Trigonal ZnSnWO6 from first principles

The starting structure is a calculated one from the Alexandria database (agm005077254).

How was it computed?
We optimised the atoms and lattice with plane-wave PBEsol in VASP, keeping the symmetry. We then ran G0W0@r2SCAN (VASP) on the result. For comparison we relaxed it with the machine-learned potential SevenNet-0.

Computing times, on virtual CPUs of a shared Intel Xeon server
Method | k-points | One run
PBEsol (VASP) | 5×5×3 | 3.2 min on 1 CPU
r2SCAN (VASP) | 5×5×3 | 3.5 min on 4 CPUs
mTASK (VASP) | 5×5×3 | 5 min on 2 CPUs
M08-SO (VASP) | 3×3×1 | 2 min on 12 CPUs
HSE06 (VASP) | 3×3×1 | 96 s on 12 CPUs
G0W0@r2SCAN (VASP) | 3×3×2 | 47 min on 16 CPUs
evGW0@r2SCAN (VASP) | 3×3×1 | 13 min on 16 CPUs
SevenNet-0 | n/a | under 1 s on 1 CPU
One run is the wall time to compute the 18-atom cell from scratch, at fixed geometry with those k-points, plus any analysis of its bands, orbitals and charges, which differs between methods.

The G0W0@r2SCAN k-mesh misses a band edge, which was reached by a step of 0.16 eV along the PBEsol bands. Spin-orbit coupling is left out of the properties listed below, though the crystal holds W.

Where are the atoms?
{"space_group": "P-31c (No. 163)", "abc_angstrom": [5.082, 5.082, 9.045], "angles": [90, 90, 120], "sites": [["O", "12i", 0.3502, 0.0262, 0.1295], ["Zn", "2c", 0.3333, 0.6667, 0.25], ["Sn", "2b", 0, 0, 0], ["W", "2d", 0.6667, 0.3333, 0.25]]}

What is known of its stability?
At 0 K, PBEsol finds no imaginary vibration at the zone centre.

What does the calculation predict?
Property | Method and value
Band gap (eV) | PBEsol gives 2.32, G0W0@r2SCAN gives 3.87
Formation energy (eV/atom) | PBEsol gives −1.828
Volume per atom (Å³) | PBEsol gives 11.24, SevenNet-0 gives 11.66
Mean static permittivity | PBEsol gives 28.1

In PBEsol the gap is indirect; the valence edge is mainly O p; the conduction edge is mainly W d and O p. The self-consistent evGW0@r2SCAN in the program VASP gives a band gap of 4.12 eV. M08-SO typically makes a semiconductor's gap 1.7 eV too wide. The hybrid M08-SO in the program VASP disagrees on the band gap, giving 7.01 eV.